Computed properties of ScAl2GeNO (R-3m)

This crystal was modelled from ScAl2CNO (R-3m) by replacing C by Ge.

Method
We optimised the atoms and lattice with plane-wave r2SCAN in VASP, keeping the symmetry.

Computing times, on virtual CPUs of a shared Intel Xeon server
Method | k-points | One run
r2SCAN (VASP) | 10×10×10 | 4.2 min on 8 CPUs
TASK (VASP) | 10×10×10 | 31 min on 4 CPUs
MS2 (VASP) | 10×10×10 | 66 min on 2 CPUs
HSE06 (VASP) | 6×6×6 | 2.1 h on 16 CPUs
One run is the wall time to compute the 12-atom cell from scratch, at fixed geometry with those k-points, plus any analysis of its bands, orbitals and charges, which differs between methods.

An atom moved by 1.4 Å as the cell relaxed, so its bonds may not be those that it was built with. The cell's proportions changed by 34% as it relaxed. A machine-learned potential finds that this structure, once disturbed, distorts and gains at least 79 meV per atom. The density of states is a broadened average over interpolated bands, and can be 20% or more from the value at the Fermi level itself.

Structure
The crystal is trigonal (R-3m). Its primitive cell in extended XYZ format, in Å:
12
Lattice="-1.5815 2.7393 0 1.5815 2.7393 0 -1.5815 -0.9131 -19.2633" pbc="T T T"
Ge 0 1.826 -7.42
Ge -1.582 2.739 -11.844
N 0 1.826 -15.882
N -1.582 2.739 -3.382
O 0 1.826 -1.084
O -1.582 2.739 -18.179
Al 0 1.826 -13.898
Al -1.582 2.739 -5.366
Al 0 1.826 -2.92
Al -1.582 2.739 -16.343
Sc 0 0 0
Sc -1.582 0.913 -9.632

Properties
Property | r2SCAN
Formation energy (eV/atom) | −1.460
Volume per atom (Å³) | 13.91
Density of states within 0.4 eV of E_F (states/eV per atom) | 0.45

It has no band gap in r2SCAN. The machine-learned potential MACE-MPA-0 has no result, as it relaxes the crystal to another structure.